Relaxed structures: Cd4SSe3

One point defect at a time was put into Cd4SSe3: S-on-Se antisite (site 1 of 2); Cd vacancy (next to 4 Se); S interstitial. The perfect cell has 32 atoms. Its lattice was held, and the atoms relaxed.

A neutral S-on-Se antisite (site 1 of 2) in Cd4SSe3 (Amm2), 32-atom cell, relaxed in r2SCAN:
32
Lattice="0 8.5846 0 8.5845 -4.2923 -6.0665 -8.5845 -4.2923 -6.0665" pbc="T T T"
Cd 0 0.001 -12.053
Se -2.133 -4.278 -10.58
Se 2.133 -4.278 -10.58
S -2.133 -0.016 -10.598
S 2.133 -0.016 -10.598
Cd -2.085 -2.088 -9.069
Cd 2.085 -2.088 -9.069
Cd -2.144 2.086 -9.131
Cd 2.144 2.086 -9.131
Se -4.294 -2.159 -7.588
S 0 -2.156 -7.577
Se 4.294 -2.159 -7.588
Se -4.299 2.16 -7.583
Se 0 2.158 -7.574
Se 4.299 2.16 -7.583
Cd 0 -0.058 -6.124
Cd -4.312 0.001 -6.064
Cd 4.312 0.001 -6.064
Cd 0 -4.233 -6.046
Cd -4.311 4.292 -5.981
Cd 4.311 4.292 -5.981
Se -2.137 -0.009 -4.565
Se 2.137 -0.009 -4.565
S -2.137 4.303 -4.585
S 2.137 4.303 -4.585
Cd -2.144 2.208 -3.098
Cd 2.144 2.208 -3.098
Cd -2.145 6.378 -3.077
Cd 2.145 6.378 -3.077
Se 0 2.131 -1.527
Se 0 6.452 -1.518
Cd 0 4.288 -0.006

A neutral S-on-Se antisite (site 1 of 2) in Cd4SSe3 (Amm2), 32-atom cell, relaxed in PBEsol:
32
Lattice="0 8.5118 0 8.5096 -4.2559 -6.0145 -8.5096 -4.2559 -6.0145" pbc="T T T"
Cd 0 0.001 -11.947
Se -2.115 -4.241 -10.489
Se 2.115 -4.241 -10.489
S -2.115 -0.017 -10.508
S 2.115 -0.017 -10.508
Cd -2.125 2.066 -9.054
Cd 2.125 2.066 -9.054
Cd -2.065 -2.069 -8.99
Cd 2.065 -2.069 -8.99
Se -4.258 -2.142 -7.523
S 0 -2.139 -7.512
Se 4.258 -2.142 -7.523
Se -4.261 2.143 -7.518
Se 0 2.14 -7.508
Se 4.261 2.143 -7.518
Cd 0 -0.059 -6.073
Cd 0 -4.196 -5.993
Cd -4.274 0 -6.013
Cd 4.274 0 -6.013
Cd -4.274 4.256 -5.927
Cd 4.274 4.256 -5.927
Se -2.118 -0.008 -4.525
Se 2.118 -0.008 -4.525
S -2.118 4.267 -4.546
S 2.118 4.267 -4.546
Cd -2.124 2.192 -3.073
Cd 2.124 2.192 -3.073
Cd -2.127 6.323 -3.051
Cd 2.127 6.323 -3.051
Se 0 2.112 -1.514
Se 0 6.398 -1.505
Cd 0 4.252 -0.006

A neutral Cd vacancy (next to 4 Se) in Cd4SSe3 (Amm2), 32-atom cell, spin-polarized, relaxed in r2SCAN:
{"group": "Imm2", "cell": {"a": 8.585, "b": 17.169, "c": 12.133}, "sites": [["Cd", "2a", 0, 0, 0.9929], ["Cd", "2b", 0, 0.5, 0.5012], ["Cd", "2b", 0, 0.5, 0.9973], ["Cd", "4d", 0, 0.2492, 0.498], ["Cd", "4d", 0, 0.2494, 0.9933], ["Cd", "8e", 0.2405, 0.1218, 0.746], ["Cd", "8e", 0.2495, 0.1237, 0.2602], ["S", "4d", 0, 0.1246, 0.8733], ["S", "4d", 0, 0.3748, 0.8766], ["Se", "4c", 0.2381, 0, 0.6131], ["Se", "4c", 0.2479, 0, 0.1265], ["Se", "4d", 0, 0.1171, 0.388], ["Se", "4d", 0, 0.3757, 0.3697], ["Se", "8e", 0.2483, 0.2476, 0.1266]]}

A neutral Cd vacancy (next to 4 Se) in Cd4SSe3 (Amm2), 32-atom cell, spin-polarized, relaxed in PBEsol (doubtful):
{"group": "Imm2", "cell": {"a": 8.512, "b": 17.019, "c": 12.029}, "sites": [["Cd", "2a", 0, 0, 0.9928], ["Cd", "2b", 0, 0.5, 0.0015], ["Cd", "2b", 0, 0.5, 0.5012], ["Cd", "4d", 0, 0.2483, 0.4964], ["Cd", "4d", 0, 0.2496, 0.9929], ["Cd", "8e", 0.2406, 0.1199, 0.7447], ["Cd", "8e", 0.2471, 0.1245, 0.2617], ["S", "4d", 0, 0.1245, 0.873], ["S", "4d", 0, 0.3754, 0.8771], ["Se", "4c", 0.2297, 0, 0.609], ["Se", "4c", 0.2478, 0, 0.1274], ["Se", "4d", 0, 0.1137, 0.3911], ["Se", "4d", 0, 0.3757, 0.3692], ["Se", "8e", 0.2487, 0.2481, 0.1266]]}

A neutral S interstitial in Cd4SSe3 (Amm2), 32-atom cell, relaxed in r2SCAN:
33
Lattice="0 8.5846 0 8.5845 -4.2923 -6.0665 -8.5845 -4.2923 -6.0665" pbc="T T T"
Cd -0.001 -4.259 -12.057
Cd -0.062 -0.032 -11.803
Se -2.183 -4.23 -10.563
S 2.168 -0.005 -10.576
Se 2.154 -4.252 -10.545
Cd -2.283 -6.479 -9.206
Cd -2.226 -2.053 -9.086
Cd 2.171 -2.066 -9.07
Cd 2.177 2.097 -9.141
Se -0.083 2.038 -7.786
Se 4.421 2.144 -7.766
Se -0.031 -2.018 -7.623
Se 4.37 -1.967 -7.631
Se -4.227 -2.163 -7.387
Se -4.23 2.226 -7.446
Cd -0.165 -4.316 -6.393
Cd 4.522 -4.216 -6.312
Cd 4.289 0.167 -6.051
Cd -4.27 0.052 -5.973
Cd 0.017 0.094 -6.02
Cd -4.227 4.301 -5.81
S 2.19 3.769 -5.526
S -1.996 4.293 -4.605
Se -2.093 0.052 -4.477
Se 2.163 0.127 -4.471
S 6.294 4.282 -4.521
S 1.616 4.356 -3.617
Cd -2.02 2.282 -3.055
Cd -1.942 6.358 -3.135
Cd 2.19 -1.9 -2.831
Cd 2.118 2.058 -2.643
Se -0.11 2.067 -1.254
Se -0.015 6.528 -1.349

A neutral S interstitial in Cd4SSe3 (Amm2), 32-atom cell, relaxed in PBEsol:
33
Lattice="0 8.5118 0 8.5096 -4.2559 -6.0145 -8.5096 -4.2559 -6.0145" pbc="T T T"
Cd 0.002 -4.227 -11.954
Cd -0.058 -0.048 -11.717
Se -2.158 -4.197 -10.47
Se 2.135 -4.217 -10.451
S 2.151 -0.007 -10.494
Cd -2.254 -6.435 -9.132
Cd 2.157 2.071 -9.066
Cd -2.196 -2.033 -9.012
Cd 2.156 -2.044 -8.996
Se -0.079 2.021 -7.714
Se 4.375 2.138 -7.69
Se -0.024 -1.984 -7.554
Se 4.33 -1.939 -7.559
Se -4.19 2.202 -7.39
Se -4.176 -2.142 -7.32
Cd -0.158 -4.268 -6.348
Cd 4.461 -4.166 -6.242
Cd 0.02 0.103 -5.95
Cd 4.252 0.176 -5.99
Cd -4.233 0.053 -5.92
Cd -4.186 4.258 -5.767
S 2.163 3.685 -5.48
S -1.975 4.256 -4.571
S 6.245 4.242 -4.493
Se -2.081 0.051 -4.43
Se 2.15 0.149 -4.421
S 1.551 4.317 -3.587
Cd -1.936 6.297 -3.106
Cd -2.008 2.268 -3.03
Cd 2.182 -1.892 -2.831
Cd 2.106 2.06 -2.599
Se -0.006 6.457 -1.355
Se -0.115 2.045 -1.244
